Relaxed structures: Rb2LiAsF6

A uniaxial stress strained Rb2LiAsF6 along [001]. Positive strain is tensile. Indices refer to the conventional cell of the ordered crystal (Fm-3m). The atoms and the rest of the lattice relaxed, so that the only stress is the imposed one.

Rb2LiAsF6 (Fm-3m), unstable to distortion according to a learned potential, relaxed in AM05 (VASP):
{"group": "Fm-3m", "cell": {"a": 8.439}, "sites": [["As", "4a", 0, 0, 0], ["F", "24e", 0, 0, 0.245], ["Li", "4b", 0, 0, 0.5], ["Rb", "8c", 0.25, 0.25, 0.25]]}

Rb2LiAsF6 (Fm-3m), unstable to distortion according to a learned potential, relaxed in r2SCAN+D3(BJ) (GPAW):
{"group": "Fm-3m", "cell": {"a": 8.323}, "sites": [["As", "4a", 0, 0, 0], ["F", "24e", 0, 0, 0.2479], ["Li", "4b", 0, 0, 0.5], ["Rb", "8c", 0.25, 0.25, 0.25]]}

Rb2LiAsF6 (Fm-3m), -1.2% uniaxial strain along [001], relaxed in HSE06 (our DFT code):
{"group": "I4/mmm", "cell": {"a": 5.996, "c": 8.334}, "sites": [["As", "2a", 0, 0, 0], ["F", "4e", 0, 0, 0.2473], ["F", "8h", 0.243, 0.243, 0], ["Li", "2b", 0, 0, 0.5], ["Rb", "4d", 0, 0.5, 0.25]]}

Rb2LiAsF6 (Fm-3m), -1.2% uniaxial strain along [001], relaxed in PBEsol (our DFT code):
{"group": "I4/mmm", "cell": {"a": 5.936, "c": 8.255}, "sites": [["As", "2a", 0, 0, 0], ["F", "4e", 0, 0, 0.2495], ["F", "8h", 0.2457, 0.2457, 0], ["Li", "2b", 0, 0, 0.5], ["Rb", "4d", 0, 0.5, 0.25]]}

Rb2LiAsF6 (Fm-3m), -1.2% uniaxial strain along [001], relaxed in r2SCAN (our DFT code):
{"group": "I4/mmm", "cell": {"a": 5.935, "c": 8.255}, "sites": [["As", "2a", 0, 0, 0], ["F", "4e", 0, 0, 0.2498], ["F", "8h", 0.2462, 0.2462, 0], ["Li", "2b", 0, 0, 0.5], ["Rb", "4d", 0, 0.5, 0.25]]}

Rb2LiAsF6 (Fm-3m), -1.2% uniaxial strain along [001], relaxed in r2SCAN+D3(BJ) (GPAW):
{"group": "I4/mmm", "cell": {"a": 5.909, "c": 8.223}, "sites": [["As", "2a", 0, 0, 0], ["F", "4e", 0, 0, 0.2501], ["F", "8h", 0.2471, 0.2471, 0], ["Li", "2b", 0, 0, 0.5], ["Rb", "4d", 0, 0.5, 0.25]]}

Rb2LiAsF6 (Fm-3m), -2.4% uniaxial strain along [001], relaxed in HSE06 (our DFT code):
{"group": "I4/mmm", "cell": {"a": 6.031, "c": 8.233}, "sites": [["As", "2a", 0, 0, 0], ["F", "4e", 0, 0, 0.2502], ["F", "8h", 0.2416, 0.2416, 0], ["Li", "2b", 0, 0, 0.5], ["Rb", "4d", 0, 0.5, 0.25]]}

Rb2LiAsF6 (Fm-3m), -2.4% uniaxial strain along [001], relaxed in PBEsol (our DFT code):
{"group": "I4/mmm", "cell": {"a": 5.967, "c": 8.155}, "sites": [["As", "2a", 0, 0, 0], ["F", "4e", 0, 0, 0.252], ["F", "8h", 0.2446, 0.2446, 0], ["Li", "2b", 0, 0, 0.5], ["Rb", "4d", 0, 0.5, 0.25]]}

Rb2LiAsF6 (Fm-3m), -2.4% uniaxial strain along [001], relaxed in r2SCAN (our DFT code):
{"group": "I4/mmm", "cell": {"a": 5.965, "c": 8.155}, "sites": [["As", "2a", 0, 0, 0], ["F", "4e", 0, 0, 0.2523], ["F", "8h", 0.2451, 0.2451, 0], ["Li", "2b", 0, 0, 0.5], ["Rb", "4d", 0, 0.5, 0.25]]}

Rb2LiAsF6 (Fm-3m), -2.4% uniaxial strain along [001], relaxed in r2SCAN+D3(BJ) (GPAW):
{"group": "I4/mmm", "cell": {"a": 5.936, "c": 8.123}, "sites": [["As", "2a", 0, 0, 0], ["F", "4e", 0, 0, 0.2522], ["F", "8h", 0.2462, 0.2462, 0], ["Li", "2b", 0, 0, 0.5], ["Rb", "4d", 0, 0.5, 0.25]]}

Rb2LiAsF6 (Fm-3m), -3.6% uniaxial strain along [001], relaxed in HSE06 (our DFT code):
{"group": "I4/mmm", "cell": {"a": 6.068, "c": 8.132}, "sites": [["As", "2a", 0, 0, 0], ["F", "4e", 0, 0, 0.2531], ["F", "8h", 0.24, 0.24, 0], ["Li", "2b", 0, 0, 0.5], ["Rb", "4d", 0, 0.5, 0.25]]}

Rb2LiAsF6 (Fm-3m), -3.6% uniaxial strain along [001], relaxed in PBEsol (our DFT code):
{"group": "I4/mmm", "cell": {"a": 5.999, "c": 8.055}, "sites": [["As", "2a", 0, 0, 0], ["F", "4e", 0, 0, 0.2545], ["F", "8h", 0.2433, 0.2433, 0], ["Li", "2b", 0, 0, 0.5], ["Rb", "4d", 0, 0.5, 0.25]]}

Rb2LiAsF6 (Fm-3m), -3.6% uniaxial strain along [001], relaxed in r2SCAN (our DFT code):
{"group": "I4/mmm", "cell": {"a": 5.997, "c": 8.054}, "sites": [["As", "2a", 0, 0, 0], ["F", "4e", 0, 0, 0.2547], ["F", "8h", 0.244, 0.244, 0], ["Li", "2b", 0, 0, 0.5], ["Rb", "4d", 0, 0.5, 0.25]]}

Rb2LiAsF6 (Fm-3m), -3.6% uniaxial strain along [001], relaxed in AM05 (VASP):
{"group": "I4/mmm", "cell": {"a": 6.065, "c": 8.135}, "sites": [["As", "2a", 0, 0, 0], ["F", "4e", 0, 0, 0.2531], ["F", "8h", 0.241, 0.241, 0], ["Li", "2b", 0, 0, 0.5], ["Rb", "4d", 0, 0.5, 0.25]]}

Rb2LiAsF6 (Fm-3m), -3.6% uniaxial strain along [001], relaxed in r2SCAN+D3(BJ) (GPAW):
{"group": "I4/mmm", "cell": {"a": 5.963, "c": 8.024}, "sites": [["As", "2a", 0, 0, 0], ["F", "4e", 0, 0, 0.2542], ["F", "8h", 0.2454, 0.2454, 0], ["Li", "2b", 0, 0, 0.5], ["Rb", "4d", 0, 0.5, 0.25]]}

Rb2LiAsF6 (Fm-3m), -3.6% uniaxial strain along [001], other dimensions held, relaxed in HSE06 (our DFT code):
{"group": "I4/mmm", "cell": {"a": 5.965, "c": 8.132}, "sites": [["As", "2a", 0, 0, 0], ["F", "4e", 0, 0, 0.252], ["F", "8h", 0.2437, 0.2437, 0], ["Li", "2b", 0, 0, 0.5], ["Rb", "4d", 0, 0.5, 0.25]]}

Rb2LiAsF6 (Fm-3m), -3.6% uniaxial strain along [001], other dimensions held, relaxed in PBEsol (our DFT code):
{"group": "I4/mmm", "cell": {"a": 5.908, "c": 8.055}, "sites": [["As", "2a", 0, 0, 0], ["F", "4e", 0, 0, 0.2538], ["F", "8h", 0.2464, 0.2464, 0], ["Li", "2b", 0, 0, 0.5], ["Rb", "4d", 0, 0.5, 0.25]]}

Rb2LiAsF6 (Fm-3m), -3.6% uniaxial strain along [001], other dimensions held, relaxed in r2SCAN (our DFT code):
{"group": "I4/mmm", "cell": {"a": 5.908, "c": 8.054}, "sites": [["As", "2a", 0, 0, 0], ["F", "4e", 0, 0, 0.254], ["F", "8h", 0.2469, 0.2469, 0], ["Li", "2b", 0, 0, 0.5], ["Rb", "4d", 0, 0.5, 0.25]]}

Rb2LiAsF6 (Fm-3m), -3.6% uniaxial strain along [001], other dimensions held, relaxed in r2SCAN+D3(BJ) (GPAW):
{"group": "I4/mmm", "cell": {"a": 5.885, "c": 8.024}, "sites": [["As", "2a", 0, 0, 0], ["F", "4e", 0, 0, 0.2538], ["F", "8h", 0.2477, 0.2477, 0], ["Li", "2b", 0, 0, 0.5], ["Rb", "4d", 0, 0.5, 0.25]]}
